Relaxed structures: MgTiZn2

In MgTiZn2, every Ti atom was replaced by Nb, Hf or Ta. Each began in the structure of MgTiZn2, and the atoms and the lattice relaxed within its symmetry.

MgTiZn2 (Fm-3m), relaxed in BEEF-vdW (VASP):
{"group": "Fm-3m", "cell": {"a": 6.415}, "sites": [["Mg", "4a", 0, 0, 0], ["Ti", "4b", 0, 0, 0.5], ["Zn", "8c", 0.25, 0.25, 0.25]]}

MgTiZn2 (Fm-3m), relaxed in LDA (Quantum ESPRESSO):
{"group": "Fm-3m", "cell": {"a": 6.204}, "sites": [["Mg", "4a", 0, 0, 0], ["Ti", "4b", 0, 0, 0.5], ["Zn", "8c", 0.25, 0.25, 0.25]]}

MgTiZn2 (Fm-3m), relaxed in TPSS (VASP):
{"group": "Fm-3m", "cell": {"a": 6.296}, "sites": [["Mg", "4a", 0, 0, 0], ["Ti", "4b", 0, 0, 0.5], ["Zn", "8c", 0.25, 0.25, 0.25]]}

MgTiZn2 (Fm-3m), relaxed in HSE06 (our DFT code):
{"group": "Fm-3m", "cell": {"a": 6.37}, "sites": [["Mg", "4a", 0, 0, 0], ["Ti", "4b", 0, 0, 0.5], ["Zn", "8c", 0.25, 0.25, 0.25]]}

MgTiZn2 (Fm-3m), relaxed in HSE12 (our DFT code):
{"group": "Fm-3m", "cell": {"a": 6.362}, "sites": [["Mg", "4a", 0, 0, 0], ["Ti", "4b", 0, 0, 0.5], ["Zn", "8c", 0.25, 0.25, 0.25]]}

MgNbZn2 (Fm-3m), relaxed in PBEsol (our DFT code):
{"group": "Fm-3m", "cell": {"a": 6.338}, "sites": [["Mg", "4a", 0, 0, 0], ["Nb", "4b", 0, 0, 0.5], ["Zn", "8c", 0.25, 0.25, 0.25]]}

MgNbZn2 (Fm-3m), relaxed in BEEF-vdW (VASP):
{"group": "Fm-3m", "cell": {"a": 6.451}, "sites": [["Mg", "4a", 0, 0, 0], ["Nb", "4b", 0, 0, 0.5], ["Zn", "8c", 0.25, 0.25, 0.25]]}

MgNbZn2 (Fm-3m), relaxed in LDA (Quantum ESPRESSO):
{"group": "Fm-3m", "cell": {"a": 6.258}, "sites": [["Mg", "4a", 0, 0, 0], ["Nb", "4b", 0, 0, 0.5], ["Zn", "8c", 0.25, 0.25, 0.25]]}

MgNbZn2 (Fm-3m), relaxed in TPSS (VASP):
{"group": "Fm-3m", "cell": {"a": 6.352}, "sites": [["Mg", "4a", 0, 0, 0], ["Nb", "4b", 0, 0, 0.5], ["Zn", "8c", 0.25, 0.25, 0.25]]}

MgNbZn2 (Fm-3m), relaxed in HSE06 (our DFT code):
{"group": "Fm-3m", "cell": {"a": 6.399}, "sites": [["Mg", "4a", 0, 0, 0], ["Nb", "4b", 0, 0, 0.5], ["Zn", "8c", 0.25, 0.25, 0.25]]}

MgNbZn2 (Fm-3m), relaxed in HSE12 (our DFT code):
{"group": "Fm-3m", "cell": {"a": 6.393}, "sites": [["Mg", "4a", 0, 0, 0], ["Nb", "4b", 0, 0, 0.5], ["Zn", "8c", 0.25, 0.25, 0.25]]}

MgHfZn2 (Fm-3m), relaxed in BEEF-vdW (VASP):
{"group": "Fm-3m", "cell": {"a": 6.575}, "sites": [["Hf", "4b", 0, 0, 0.5], ["Mg", "4a", 0, 0, 0], ["Zn", "8c", 0.25, 0.25, 0.25]]}

MgHfZn2 (Fm-3m), relaxed in LDA (Quantum ESPRESSO):
{"group": "Fm-3m", "cell": {"a": 6.371}, "sites": [["Hf", "4b", 0, 0, 0.5], ["Mg", "4a", 0, 0, 0], ["Zn", "8c", 0.25, 0.25, 0.25]]}

MgHfZn2 (Fm-3m), relaxed in TPSS (VASP):
{"group": "Fm-3m", "cell": {"a": 6.461}, "sites": [["Hf", "4b", 0, 0, 0.5], ["Mg", "4a", 0, 0, 0], ["Zn", "8c", 0.25, 0.25, 0.25]]}

MgHfZn2 (Fm-3m), relaxed in HSE12 (our DFT code):
{"group": "Fm-3m", "cell": {"a": 6.544}, "sites": [["Hf", "4b", 0, 0, 0.5], ["Mg", "4a", 0, 0, 0], ["Zn", "8c", 0.25, 0.25, 0.25]]}

MgTaZn2 (Fm-3m), relaxed in PBEsol (our DFT code):
{"group": "Fm-3m", "cell": {"a": 6.338}, "sites": [["Mg", "4a", 0, 0, 0], ["Ta", "4b", 0, 0, 0.5], ["Zn", "8c", 0.25, 0.25, 0.25]]}

MgTaZn2 (Fm-3m), relaxed in BEEF-vdW (VASP):
{"group": "Fm-3m", "cell": {"a": 6.451}, "sites": [["Mg", "4a", 0, 0, 0], ["Ta", "4b", 0, 0, 0.5], ["Zn", "8c", 0.25, 0.25, 0.25]]}

MgTaZn2 (Fm-3m), relaxed in LDA (Quantum ESPRESSO):
{"group": "Fm-3m", "cell": {"a": 6.255}, "sites": [["Mg", "4a", 0, 0, 0], ["Ta", "4b", 0, 0, 0.5], ["Zn", "8c", 0.25, 0.25, 0.25]]}

MgTaZn2 (Fm-3m), relaxed in TPSS (VASP):
{"group": "Fm-3m", "cell": {"a": 6.342}, "sites": [["Mg", "4a", 0, 0, 0], ["Ta", "4b", 0, 0, 0.5], ["Zn", "8c", 0.25, 0.25, 0.25]]}

MgTaZn2 (Fm-3m), relaxed in HSE06 (our DFT code):
{"group": "Fm-3m", "cell": {"a": 6.403}, "sites": [["Mg", "4a", 0, 0, 0], ["Ta", "4b", 0, 0, 0.5], ["Zn", "8c", 0.25, 0.25, 0.25]]}

MgTaZn2 (Fm-3m), relaxed in HSE12 (our DFT code):
{"group": "Fm-3m", "cell": {"a": 6.397}, "sites": [["Mg", "4a", 0, 0, 0], ["Ta", "4b", 0, 0, 0.5], ["Zn", "8c", 0.25, 0.25, 0.25]]}

MgHfZn2 (Fm-3m), held on the lattice of MgTiZn2, relaxed in r2SCAN (our DFT code):
{"group": "Fm-3m", "cell": {"a": 6.332}, "sites": [["Hf", "4b", 0, 0, 0.5], ["Mg", "4a", 0, 0, 0], ["Zn", "8c", 0.25, 0.25, 0.25]]}

MgHfZn2 (Fm-3m), held on the lattice of MgTiZn2, relaxed in PBEsol (our DFT code):
{"group": "Fm-3m", "cell": {"a": 6.298}, "sites": [["Hf", "4b", 0, 0, 0.5], ["Mg", "4a", 0, 0, 0], ["Zn", "8c", 0.25, 0.25, 0.25]]}

MgHfZn2 (Fm-3m), held on the lattice of MgTiZn2, relaxed in BEEF-vdW (VASP):
{"group": "Fm-3m", "cell": {"a": 6.415}, "sites": [["Hf", "4b", 0, 0, 0.5], ["Mg", "4a", 0, 0, 0], ["Zn", "8c", 0.25, 0.25, 0.25]]}

MgHfZn2 (Fm-3m), held on the lattice of MgTiZn2, relaxed in LDA (Quantum ESPRESSO):
{"group": "Fm-3m", "cell": {"a": 6.204}, "sites": [["Hf", "4b", 0, 0, 0.5], ["Mg", "4a", 0, 0, 0], ["Zn", "8c", 0.25, 0.25, 0.25]]}

MgHfZn2 (Fm-3m), held on the lattice of MgTiZn2, relaxed in TPSS (VASP):
{"group": "Fm-3m", "cell": {"a": 6.296}, "sites": [["Hf", "4b", 0, 0, 0.5], ["Mg", "4a", 0, 0, 0], ["Zn", "8c", 0.25, 0.25, 0.25]]}

MgHfZn2 (Fm-3m), held on the lattice of MgTiZn2, relaxed in HSE06 (our DFT code):
{"group": "Fm-3m", "cell": {"a": 6.37}, "sites": [["Hf", "4b", 0, 0, 0.5], ["Mg", "4a", 0, 0, 0], ["Zn", "8c", 0.25, 0.25, 0.25]]}

MgHfZn2 (Fm-3m), held on the lattice of MgTiZn2, relaxed in HSE12 (our DFT code):
{"group": "Fm-3m", "cell": {"a": 6.362}, "sites": [["Hf", "4b", 0, 0, 0.5], ["Mg", "4a", 0, 0, 0], ["Zn", "8c", 0.25, 0.25, 0.25]]}
